Relaxed structures: CsScGeBr6

Hydrostatic pressure was applied to CsScGeBr6. The atoms and the lattice relaxed at each pressure.

CsScGeBr6 (P312), relaxed in MS2 (GPAW):
{"group": "P312", "cell": {"a": 7.081, "c": 8.174}, "sites": [["Br", "6l", 0.0144, 0.3761, 0.6891], ["Cs", "1a", 0, 0, 0], ["Ge", "1f", "2/3", "1/3", 0.5], ["Sc", "1d", "1/3", "2/3", 0.5]]}

CsScGeBr6 (P312), at 1 GPa, relaxed in r2SCAN (our DFT code):
{"group": "P312", "cell": {"a": 7.023, "c": 7.758}, "sites": [["Br", "6l", 0.0138, 0.3787, 0.7005], ["Cs", "1a", 0, 0, 0], ["Ge", "1f", "2/3", "1/3", 0.5], ["Sc", "1d", "1/3", "2/3", 0.5]]}

CsScGeBr6 (P312), at 1 GPa, relaxed in PBEsol (our DFT code):
{"group": "P312", "cell": {"a": 6.97, "c": 7.567}, "sites": [["Br", "6l", 0.0133, 0.382, 0.7048], ["Cs", "1a", 0, 0, 0], ["Ge", "1f", "2/3", "1/3", 0.5], ["Sc", "1d", "1/3", "2/3", 0.5]]}

CsScGeBr6 (P312), at 1 GPa, relaxed in MS2 (GPAW):
{"group": "P312", "cell": {"a": 7.023, "c": 7.763}, "sites": [["Br", "6l", 0.0133, 0.38, 0.7004], ["Cs", "1a", 0, 0, 0], ["Ge", "1f", "2/3", "1/3", 0.5], ["Sc", "1d", "1/3", "2/3", 0.5]]}

CsScGeBr6 (P312), at 2 GPa, relaxed in r2SCAN (our DFT code):
{"group": "P312", "cell": {"a": 7.115, "c": 6.985}, "sites": [["Br", "6l", 0.0127, 0.404, 0.7284], ["Cs", "1a", 0, 0, 0], ["Ge", "1f", "2/3", "1/3", 0.5], ["Sc", "1d", "1/3", "2/3", 0.5]]}

CsScGeBr6 (P312), at 2 GPa, relaxed in PBEsol (our DFT code):
{"group": "P312", "cell": {"a": 7.052, "c": 6.806}, "sites": [["Br", "6l", 0.0122, 0.4092, 0.7347], ["Cs", "1a", 0, 0, 0], ["Ge", "1f", "2/3", "1/3", 0.5], ["Sc", "1d", "1/3", "2/3", 0.5]]}

CsScGeBr6 (P312), at 2 GPa, relaxed in MS2 (GPAW):
{"group": "P312", "cell": {"a": 7.101, "c": 7.036}, "sites": [["Br", "6l", 0.0122, 0.4035, 0.7265], ["Cs", "1a", 0, 0, 0], ["Ge", "1f", "2/3", "1/3", 0.5], ["Sc", "1d", "1/3", "2/3", 0.5]]}

CsScGeBr6 (P312), at 4 GPa, relaxed in r2SCAN (our DFT code):
{"group": "P312", "cell": {"a": 7.037, "c": 6.635}, "sites": [["Br", "6l", 0.0111, 0.4099, 0.7415], ["Cs", "1a", 0, 0, 0], ["Ge", "1f", "2/3", "1/3", 0.5], ["Sc", "1d", "1/3", "2/3", 0.5]]}

CsScGeBr6 (P312), at 4 GPa, relaxed in PBEsol (our DFT code):
{"group": "P312", "cell": {"a": 6.96, "c": 6.518}, "sites": [["Br", "6l", 0.0108, 0.413, 0.7456], ["Cs", "1a", 0, 0, 0], ["Ge", "1f", "2/3", "1/3", 0.5], ["Sc", "1d", "1/3", "2/3", 0.5]]}

CsScGeBr6 (P312), at 4 GPa, relaxed in MS2 (GPAW):
{"group": "P312", "cell": {"a": 7.027, "c": 6.655}, "sites": [["Br", "6l", 0.0107, 0.4107, 0.7409], ["Cs", "1a", 0, 0, 0], ["Ge", "1f", "2/3", "1/3", 0.5], ["Sc", "1d", "1/3", "2/3", 0.5]]}
